Computed properties of Li4Mg3Cd (R-3m)

The starting structure is that of Li2CdPb (Fm-3m), with Pb replaced by Mg and half of the Cd replaced by Mg in one ordered arrangement.

How was it computed?
VASP relaxed the cell in LDA, with PBE PAW potentials (Li_sv, Mg, Cd), a 520 eV cutoff, Gaussian smearing of 0.1 eV. A copy was also relaxed with the machine-learned potential PET-MAD-S 1.6.

Computing times, on virtual CPUs of a shared server
Method | k-points | One run
LDA (VASP) | 10×10×10 | 2.6 min on 1 CPU
r2SCAN (VASP) | 10×10×10 | 6.4 min on 2 CPUs
PET-MAD-S 1.6 | n/a | under 1 s on 1 CPU
One run is the wall time to compute the 8-atom cell from scratch, at fixed geometry with those k-points, plus any analysis of its bands, orbitals and charges, which differs between methods.

The density of states is a broadened average over interpolated bands, and can be 20% or more from the value at the Fermi level itself. The k-mesh alone can make changes of about 3% in the density of states, so its trend here is hardly resolved.

Where are the atoms?
The crystal is trigonal (R-3m). Its primitive cell in JSON:
{"lattice_angstrom": [[-2.3293, 4.0345, 0.0], [4.6586, 0.0, 0.0], [-2.3293, -1.3448, -7.6307]], "species": ["Li", "Li", "Li", "Li", "Mg", "Mg", "Mg", "Cd"], "fractional": [[0.8727, 0.7454, 0.6181], [0.6223, 0.2446, 0.8668], [0.3777, 0.7554, 0.1332], [0.1273, 0.2546, 0.3819], [0.0, 0.0, 0.0], [0.2484, 0.4969, 0.7453], [0.7516, 0.5031, 0.2547], [0.5, 0.0, 0.5]]}

What does the calculation predict?
Property | LDA | PET-MAD-S 1.6
Formation energy (eV/atom) | −0.141 | −0.107
Bulk modulus (GPa) | 32 | 29
Density of states within 0.4 eV of E_F (states/eV per atom) | 0.37 | n/a
Shear modulus (GPa) | 19 | 14

What is known of its stability?
At 0 K, PET-MAD-S 1.6 finds no imaginary vibration in a supercell of 64 atoms.